Relaxed structures: Co6PtGe4

Biaxial strain was applied to Co6PtGe4 in the (0001) plane. Positive strain is tensile. Indices refer to the conventional cell of the ordered crystal (P3m1). The atoms and the rest of the lattice relaxed, so that the only stress is the imposed one.

Co6PtGe4 (P3m1), -3% biaxial strain in the (0001) plane, spin-polarized, relaxed in PBEsol (GPAW):
{"group": "P3m1", "cell": {"a": 3.831, "c": 10.823}, "sites": [["Co", "1a", 0, 0, 0.0838], ["Co", "1a", 0, 0, 0.3836], ["Co", "1a", 0, 0, 0.6331], ["Co", "1a", 0, 0, 0.8694], ["Co", "1b", "1/3", "2/3", 0.7616], ["Co", "1c", "2/3", "1/3", 0.5103], ["Ge", "1b", "1/3", "2/3", 0.5284], ["Ge", "1b", "1/3", "2/3", 0.979], ["Ge", "1c", "2/3", "1/3", 0.2978], ["Ge", "1c", "2/3", "1/3", 0.7425], ["Pt", "1b", "1/3", "2/3", 0.2106]]}

Co6PtGe4 (P3m1), -3% biaxial strain in the (0001) plane, spin-polarized, relaxed in r2SCAN (our DFT code) (doubtful):
{"group": "P3m1", "cell": {"a": 3.844, "c": 11.146}, "sites": [["Co", "1a", 0, 0, 0.0769], ["Co", "1a", 0, 0, 0.3931], ["Co", "1a", 0, 0, 0.6349], ["Co", "1a", 0, 0, 0.8686], ["Co", "1b", "1/3", "2/3", 0.7714], ["Co", "1c", "2/3", "1/3", 0.5035], ["Ge", "1b", "1/3", "2/3", 0.538], ["Ge", "1b", "1/3", "2/3", 0.9804], ["Ge", "1c", "2/3", "1/3", 0.2962], ["Ge", "1c", "2/3", "1/3", 0.7292], ["Pt", "1b", "1/3", "2/3", 0.2077]]}

Co6PtGe4 (P3m1), -1.5% biaxial strain in the (0001) plane, spin-polarized, relaxed in PBEsol (GPAW):
{"group": "P3m1", "cell": {"a": 3.89, "c": 10.592}, "sites": [["Co", "1a", 0, 0, 0.0886], ["Co", "1a", 0, 0, 0.3813], ["Co", "1a", 0, 0, 0.6314], ["Co", "1a", 0, 0, 0.87], ["Co", "1b", "1/3", "2/3", 0.7583], ["Co", "1c", "2/3", "1/3", 0.511], ["Ge", "1b", "1/3", "2/3", 0.5247], ["Ge", "1b", "1/3", "2/3", 0.9793], ["Ge", "1c", "2/3", "1/3", 0.294], ["Ge", "1c", "2/3", "1/3", 0.7475], ["Pt", "1b", "1/3", "2/3", 0.2139]]}

Co6PtGe4 (P3m1), -1.5% biaxial strain in the (0001) plane, spin-polarized, relaxed in r2SCAN (our DFT code) (doubtful):
{"group": "P3m1", "cell": {"a": 3.904, "c": 10.876}, "sites": [["Co", "1a", 0, 0, 0.0826], ["Co", "1a", 0, 0, 0.3884], ["Co", "1a", 0, 0, 0.6321], ["Co", "1a", 0, 0, 0.869], ["Co", "1b", "1/3", "2/3", 0.7661], ["Co", "1c", "2/3", "1/3", 0.5089], ["Ge", "1b", "1/3", "2/3", 0.5311], ["Ge", "1b", "1/3", "2/3", 0.9798], ["Ge", "1c", "2/3", "1/3", 0.2963], ["Ge", "1c", "2/3", "1/3", 0.7343], ["Pt", "1b", "1/3", "2/3", 0.2114]]}

Co6PtGe4 (P3m1), -1.5% biaxial strain in the (0001) plane, spin-polarized, relaxed in HSE06 (our DFT code) (doubtful):
{"group": "P3m1", "cell": {"a": 4.033, "c": 10.342}, "sites": [["Co", "1a", 0, 0, 0.107], ["Co", "1a", 0, 0, 0.3779], ["Co", "1a", 0, 0, 0.6259], ["Co", "1a", 0, 0, 0.8722], ["Co", "1b", "1/3", "2/3", 0.722], ["Co", "1c", "2/3", "1/3", 0.5373], ["Ge", "1b", "1/3", "2/3", 0.4915], ["Ge", "1b", "1/3", "2/3", 0.9765], ["Ge", "1c", "2/3", "1/3", 0.29], ["Ge", "1c", "2/3", "1/3", 0.7708], ["Pt", "1b", "1/3", "2/3", 0.2292]]}

Co6PtGe4 (P3m1), +1.5% biaxial strain in the (0001) plane, spin-polarized, relaxed in PBEsol (GPAW):
{"group": "P3m1", "cell": {"a": 4.008, "c": 10.212}, "sites": [["Co", "1a", 0, 0, 0.0972], ["Co", "1a", 0, 0, 0.3781], ["Co", "1a", 0, 0, 0.6287], ["Co", "1a", 0, 0, 0.8711], ["Co", "1b", "1/3", "2/3", 0.7549], ["Co", "1c", "2/3", "1/3", 0.5109], ["Ge", "1b", "1/3", "2/3", 0.5167], ["Ge", "1b", "1/3", "2/3", 0.9819], ["Ge", "1c", "2/3", "1/3", 0.2845], ["Ge", "1c", "2/3", "1/3", 0.7529], ["Pt", "1b", "1/3", "2/3", 0.2231]]}

Co6PtGe4 (P3m1), +1.5% biaxial strain in the (0001) plane, spin-polarized, relaxed in r2SCAN (our DFT code) (doubtful):
{"group": "P3m1", "cell": {"a": 4.023, "c": 10.52}, "sites": [["Co", "1a", 0, 0, 0.0915], ["Co", "1a", 0, 0, 0.3818], ["Co", "1a", 0, 0, 0.6301], ["Co", "1a", 0, 0, 0.8701], ["Co", "1b", "1/3", "2/3", 0.7611], ["Co", "1c", "2/3", "1/3", 0.5116], ["Ge", "1b", "1/3", "2/3", 0.5238], ["Ge", "1b", "1/3", "2/3", 0.9808], ["Ge", "1c", "2/3", "1/3", 0.2911], ["Ge", "1c", "2/3", "1/3", 0.7412], ["Pt", "1b", "1/3", "2/3", 0.2169]]}

Co6PtGe4 (P3m1), +1.5% biaxial strain in the (0001) plane, spin-polarized, relaxed in HSE06 (our DFT code) (doubtful):
{"group": "P3m1", "cell": {"a": 4.156, "c": 10.183}, "sites": [["Co", "1a", 0, 0, 0.1126], ["Co", "1a", 0, 0, 0.3766], ["Co", "1a", 0, 0, 0.6233], ["Co", "1a", 0, 0, 0.8719], ["Co", "1b", "1/3", "2/3", 0.7249], ["Co", "1c", "2/3", "1/3", 0.5344], ["Ge", "1b", "1/3", "2/3", 0.4914], ["Ge", "1b", "1/3", "2/3", 0.9783], ["Ge", "1c", "2/3", "1/3", 0.2836], ["Ge", "1c", "2/3", "1/3", 0.7684], ["Pt", "1b", "1/3", "2/3", 0.2345]]}

Co6PtGe4 (P3m1), +3% biaxial strain in the (0001) plane, spin-polarized, relaxed in PBEsol (GPAW):
{"group": "P3m1", "cell": {"a": 4.068, "c": 10.051}, "sites": [["Co", "1a", 0, 0, 0.1011], ["Co", "1a", 0, 0, 0.3773], ["Co", "1a", 0, 0, 0.6277], ["Co", "1a", 0, 0, 0.8715], ["Co", "1b", "1/3", "2/3", 0.7537], ["Co", "1c", "2/3", "1/3", 0.5103], ["Ge", "1b", "1/3", "2/3", 0.5131], ["Ge", "1b", "1/3", "2/3", 0.9834], ["Ge", "1c", "2/3", "1/3", 0.279], ["Ge", "1c", "2/3", "1/3", 0.7546], ["Pt", "1b", "1/3", "2/3", 0.2284]]}

Co6PtGe4 (P3m1), +3% biaxial strain in the (0001) plane, spin-polarized, relaxed in r2SCAN (our DFT code) (doubtful):
{"group": "P3m1", "cell": {"a": 4.082, "c": 10.098}, "sites": [["Co", "1a", 0, 0, 0.0993], ["Co", "1a", 0, 0, 0.3797], ["Co", "1a", 0, 0, 0.6268], ["Co", "1a", 0, 0, 0.8702], ["Co", "1b", "1/3", "2/3", 0.7266], ["Co", "1c", "2/3", "1/3", 0.5369], ["Ge", "1b", "1/3", "2/3", 0.4936], ["Ge", "1b", "1/3", "2/3", 0.9735], ["Ge", "1c", "2/3", "1/3", 0.2914], ["Ge", "1c", "2/3", "1/3", 0.7776], ["Pt", "1b", "1/3", "2/3", 0.2244]]}

Co6PtGe4 (P3m1), +3% biaxial strain in the (0001) plane, spin-polarized, relaxed in HSE06 (our DFT code) (doubtful):
{"group": "P3m1", "cell": {"a": 4.217, "c": 10.149}, "sites": [["Co", "1a", 0, 0, 0.1159], ["Co", "1a", 0, 0, 0.376], ["Co", "1a", 0, 0, 0.6216], ["Co", "1a", 0, 0, 0.8724], ["Co", "1b", "1/3", "2/3", 0.7275], ["Co", "1c", "2/3", "1/3", 0.5345], ["Ge", "1b", "1/3", "2/3", 0.4908], ["Ge", "1b", "1/3", "2/3", 0.9788], ["Ge", "1c", "2/3", "1/3", 0.2821], ["Ge", "1c", "2/3", "1/3", 0.7676], ["Pt", "1b", "1/3", "2/3", 0.2329]]}

Co6PtGe4 (P3m1), +3% biaxial strain in the (0001) plane, other dimensions held, spin-polarized, relaxed in PBEsol (GPAW):
{"group": "P3m1", "cell": {"a": 4.068, "c": 10.394}, "sites": [["Co", "1a", 0, 0, 0.0958], ["Co", "1a", 0, 0, 0.3774], ["Co", "1a", 0, 0, 0.6289], ["Co", "1a", 0, 0, 0.8714], ["Co", "1b", "1/3", "2/3", 0.7577], ["Co", "1c", "2/3", "1/3", 0.5097], ["Ge", "1b", "1/3", "2/3", 0.5202], ["Ge", "1b", "1/3", "2/3", 0.9826], ["Ge", "1c", "2/3", "1/3", 0.2856], ["Ge", "1c", "2/3", "1/3", 0.7487], ["Pt", "1b", "1/3", "2/3", 0.222]]}

Co6PtGe4 (P3m1), +3% biaxial strain in the (0001) plane, other dimensions held, spin-polarized, relaxed in r2SCAN (our DFT code) (doubtful):
{"group": "P3m1", "cell": {"a": 4.082, "c": 10.685}, "sites": [["Co", "1a", 0, 0, 0.0888], ["Co", "1a", 0, 0, 0.3843], ["Co", "1a", 0, 0, 0.6294], ["Co", "1a", 0, 0, 0.8678], ["Co", "1b", "1/3", "2/3", 0.7665], ["Co", "1c", "2/3", "1/3", 0.5096], ["Ge", "1b", "1/3", "2/3", 0.5254], ["Ge", "1b", "1/3", "2/3", 0.9843], ["Ge", "1c", "2/3", "1/3", 0.29], ["Ge", "1c", "2/3", "1/3", 0.7361], ["Pt", "1b", "1/3", "2/3", 0.2177]]}

Co6PtGe4 (P3m1), +3% biaxial strain in the (0001) plane, other dimensions held, spin-polarized, relaxed in HSE06 (our DFT code) (doubtful):
{"group": "P3m1", "cell": {"a": 4.217, "c": 10.257}, "sites": [["Co", "1a", 0, 0, 0.1155], ["Co", "1a", 0, 0, 0.376], ["Co", "1a", 0, 0, 0.6219], ["Co", "1a", 0, 0, 0.8729], ["Co", "1b", "1/3", "2/3", 0.7265], ["Co", "1c", "2/3", "1/3", 0.535], ["Ge", "1b", "1/3", "2/3", 0.4904], ["Ge", "1b", "1/3", "2/3", 0.9794], ["Ge", "1c", "2/3", "1/3", 0.2826], ["Ge", "1c", "2/3", "1/3", 0.7668], ["Pt", "1b", "1/3", "2/3", 0.233]]}
